Relaxed structures: MgSe

In MgSe, a fraction x of the Mg atoms was replaced by Ca. Every composition used one cell of 12 atoms with 6 of these sites, and the atoms and the lattice relaxed.

MgSe (P63mc), relaxed in MS1 (VASP):
{"group": "P6_3mc", "cell": {"a": 4.234, "c": 6.847}, "sites": [["Mg", "2b", "1/3", "2/3", 0.4999], ["Se", "2b", "1/3", "2/3", 0.1217]]}

CaMg5Se6 (P31m), relaxed in PBEsol (VASP):
{"group": "P31m", "cell": {"a": 7.483, "c": 6.762}, "sites": [["Ca", "1a", 0, 0, 0.984], ["Mg", "2b", "1/3", "2/3", 0.9993], ["Mg", "3c", 0, 0.3398, 0.4971], ["Se", "1a", 0, 0, 0.4091], ["Se", "2b", "1/3", "2/3", 0.3795], ["Se", "3c", 0, 0.3603, 0.8761]]}

CaMg5Se6 (P31m), relaxed in r2SCAN (VASP):
{"group": "P31m", "cell": {"a": 7.477, "c": 6.818}, "sites": [["Ca", "1a", 0, 0, 0.0146], ["Mg", "2b", "1/3", "2/3", 0.9998], ["Mg", "3c", 0, 0.6595, 0.5014], ["Se", "1a", 0, 0, 0.5896], ["Se", "2b", "1/3", "2/3", 0.6224], ["Se", "3c", 0, 0.6376, 0.1256]]}

CaMg5Se6 (P31m), relaxed in MS1 (VASP):
{"group": "P31m", "cell": {"a": 7.504, "c": 6.885}, "sites": [["Ca", "1a", 0, 0, 0.0105], ["Mg", "2b", "1/3", "2/3", 0.0002], ["Mg", "3c", 0, 0.6591, 0.5006], ["Se", "1a", 0, 0, 0.5878], ["Se", "2b", "1/3", "2/3", 0.6241], ["Se", "3c", 0, 0.6369, 0.1269]]}

CaMgSe2 (Amm2), relaxed in PBEsol (VASP):
{"group": "Amm2", "cell": {"a": 5.716, "b": 14.303, "c": 8.119}, "sites": [["Ca", "2b", 0.5, 0, 0.3263], ["Ca", "4d", 0, 0.1698, 0.5031], ["Mg", "2a", 0, 0, 0.9973], ["Mg", "4e", 0.5, 0.1641, 0.8348], ["Se", "2a", 0, 0, 0.318], ["Se", "2b", 0.5, 0, 0.9762], ["Se", "4d", 0, 0.1563, 0.8461], ["Se", "4e", 0.5, 0.1768, 0.5071]]}

CaMgSe2 (Amm2), relaxed in r2SCAN (VASP):
{"group": "Amm2", "cell": {"a": 5.779, "b": 14.333, "c": 8.16}, "sites": [["Ca", "2b", 0.5, 0, 0.3261], ["Ca", "4d", 0, 0.17, 0.503], ["Mg", "2a", 0, 0, 0.996], ["Mg", "4e", 0.5, 0.1636, 0.8356], ["Se", "2a", 0, 0, 0.315], ["Se", "2b", 0.5, 0, 0.9753], ["Se", "4d", 0, 0.1556, 0.8461], ["Se", "4e", 0.5, 0.178, 0.5091]]}

CaMgSe2 (Amm2), relaxed in MS1 (VASP):
{"group": "Amm2", "cell": {"a": 5.823, "b": 14.398, "c": 8.22}, "sites": [["Ca", "2b", 0.5, 0, 0.3237], ["Ca", "4d", 0, 0.17, 0.5045], ["Mg", "2a", 0, 0, 0.9963], ["Mg", "4e", 0.5, 0.1638, 0.8352], ["Se", "2a", 0, 0, 0.314], ["Se", "2b", 0.5, 0, 0.973], ["Se", "4d", 0, 0.1552, 0.8472], ["Se", "4e", 0.5, 0.1783, 0.5096]]}

Ca5MgSe6 (P-62m), relaxed in PBEsol (VASP):
{"group": "P-62m", "cell": {"a": 8.469, "c": 5.786}, "sites": [["Ca", "2d", "1/3", "2/3", 0.5], ["Ca", "3f", 0, 0.672, 0], ["Mg", "1b", 0, 0, 0.5], ["Se", "1a", 0, 0, 0], ["Se", "2c", "1/3", "2/3", 0], ["Se", "3g", 0, 0.6859, 0.5]]}

Ca5MgSe6 (P-62m), relaxed in r2SCAN (VASP):
{"group": "P-62m", "cell": {"a": 8.53, "c": 5.854}, "sites": [["Ca", "2c", "1/3", "2/3", 0], ["Ca", "3g", 0, 0.6725, 0.5], ["Mg", "1a", 0, 0, 0], ["Se", "1b", 0, 0, 0.5], ["Se", "2d", "1/3", "2/3", 0.5], ["Se", "3f", 0, 0.6878, 0]]}

Ca5MgSe6 (P-62m), relaxed in MS1 (VASP):
{"group": "P-62m", "cell": {"a": 8.594, "c": 5.898}, "sites": [["Ca", "2d", "1/3", "2/3", 0.5], ["Ca", "3f", 0, 0.3274, 0], ["Mg", "1b", 0, 0, 0.5], ["Se", "1a", 0, 0, 0], ["Se", "2c", "1/3", "2/3", 0], ["Se", "3g", 0, 0.3112, 0.5]]}

CaSe (P63/mmc), relaxed in HSE06 (VASP):
{"group": "P6_3/mmc", "cell": {"a": 5.021, "c": 5.883}, "sites": [["Ca", "2c", "1/3", "2/3", 0.25], ["Se", "2d", "1/3", "2/3", 0.75]]}

CaSe (P63/mmc), relaxed in MS1 (VASP):
{"group": "P6_3/mmc", "cell": {"a": 5.06, "c": 5.927}, "sites": [["Ca", "2d", "1/3", "2/3", 0.75], ["Se", "2c", "1/3", "2/3", 0.25]]}
